Relaxed structures: AcOBr

In AcOBr, a fraction x of the Br atoms was replaced by Cl. Every composition used one cell of 12 atoms with 4 of these sites, and the atoms and the lattice relaxed.

Ac4O4Br3Cl (I4mm), relaxed in PBEsol:
{"group": "I4mm", "cell": {"a": 6.007, "c": 14.7}, "sites": [["Ac", "2a", 0, 0, 0.333], ["Ac", "2a", 0, 0, 0.8348], ["Ac", "4b", 0, 0.5, 0.1642], ["Br", "2a", 0, 0, 0.5653], ["Br", "4b", 0, 0.5, 0.4347], ["Cl", "2a", 0, 0, 0.0716], ["O", "8c", 0.2494, 0.2494, 0.7494]]}

Ac2O2BrCl (P4mm), relaxed in r2SCAN:
{"group": "P4mm", "cell": {"a": 4.278, "c": 7.408}, "sites": [["Ac", "1a", 0, 0, 0.8259], ["Ac", "1b", 0.5, 0.5, 0.1658], ["Br", "1a", 0, 0, 0.371], ["Cl", "1b", 0.5, 0.5, 0.6422], ["O", "2c", 0, 0.5, 0.9975]]}

Ac2O2BrCl (P4mm), relaxed in PBEsol:
{"group": "P4mm", "cell": {"a": 4.232, "c": 7.27}, "sites": [["Ac", "1a", 0, 0, 0.8244], ["Ac", "1b", 0.5, 0.5, 0.1694], ["Br", "1a", 0, 0, 0.3715], ["Cl", "1b", 0.5, 0.5, 0.6388], ["O", "2c", 0, 0.5, 0.9979]]}

Ac4O4BrCl3 (I4mm), relaxed in PBEsol:
{"group": "I4mm", "cell": {"a": 5.973, "c": 14.284}, "sites": [["Ac", "2a", 0, 0, 0.1629], ["Ac", "2a", 0, 0, 0.66], ["Ac", "4b", 0, 0.5, 0.3375], ["Br", "2a", 0, 0, 0.9366], ["Cl", "2a", 0, 0, 0.433], ["Cl", "4b", 0, 0.5, 0.067], ["O", "8c", 0.2493, 0.2493, 0.7496]]}
